Relaxed structures: Sc3AlN4

A uniaxial stress strained Sc3AlN4 along [001]. Positive strain is tensile. Indices refer to the conventional cell of the ordered crystal (Cmmm). On the cubic axes of the simpler crystal in which Al and Sc aren't told apart, [001] is of the type <110>. The atoms and the rest of the lattice relaxed, so that the only stress is the imposed one.

Sc3AlN4 (Cmmm), relaxed in LDA (VASP):
{"group": "Cmmm", "cell": {"a": 6.128, "b": 8.734, "c": 3.075}, "sites": [["Al", "2b", 0, 0.5, 0], ["N", "4h", 0.2368, 0.5, 0.5], ["N", "4i", 0, 0.2534, 0], ["Sc", "2a", 0, 0, 0], ["Sc", "4f", 0.25, 0.25, 0.5]]}

Sc3AlN4 (Cmmm), -1% uniaxial strain along [001], relaxed in LDA (VASP):
{"group": "Cmmm", "cell": {"a": 6.135, "b": 8.762, "c": 3.045}, "sites": [["Al", "2b", 0, 0.5, 0], ["N", "4h", 0.2358, 0.5, 0.5], ["N", "4i", 0, 0.2526, 0], ["Sc", "2a", 0, 0, 0], ["Sc", "4f", 0.25, 0.25, 0.5]]}

Sc3AlN4 (Cmmm), +1% uniaxial strain along [001], relaxed in LDA (VASP):
{"group": "Cmmm", "cell": {"a": 6.122, "b": 8.706, "c": 3.106}, "sites": [["Al", "2b", 0, 0.5, 0], ["N", "4h", 0.2377, 0.5, 0.5], ["N", "4i", 0, 0.2542, 0], ["Sc", "2a", 0, 0, 0], ["Sc", "4f", 0.25, 0.25, 0.5]]}

Sc3AlN4 (Cmmm), +2% uniaxial strain along [001], relaxed in LDA (VASP):
{"group": "Cmmm", "cell": {"a": 6.117, "b": 8.677, "c": 3.137}, "sites": [["Al", "2b", 0, 0.5, 0], ["N", "4h", 0.2387, 0.5, 0.5], ["N", "4i", 0, 0.255, 0], ["Sc", "2a", 0, 0, 0], ["Sc", "4f", 0.25, 0.25, 0.5]]}

Sc3AlN4 (Cmmm), +2% uniaxial strain along [001], other dimensions held, relaxed in LDA (VASP):
{"group": "Cmmm", "cell": {"a": 6.128, "b": 8.734, "c": 3.137}, "sites": [["Al", "2b", 0, 0.5, 0], ["N", "4h", 0.2382, 0.5, 0.5], ["N", "4i", 0, 0.2543, 0], ["Sc", "2a", 0, 0, 0], ["Sc", "4f", 0.25, 0.25, 0.5]]}
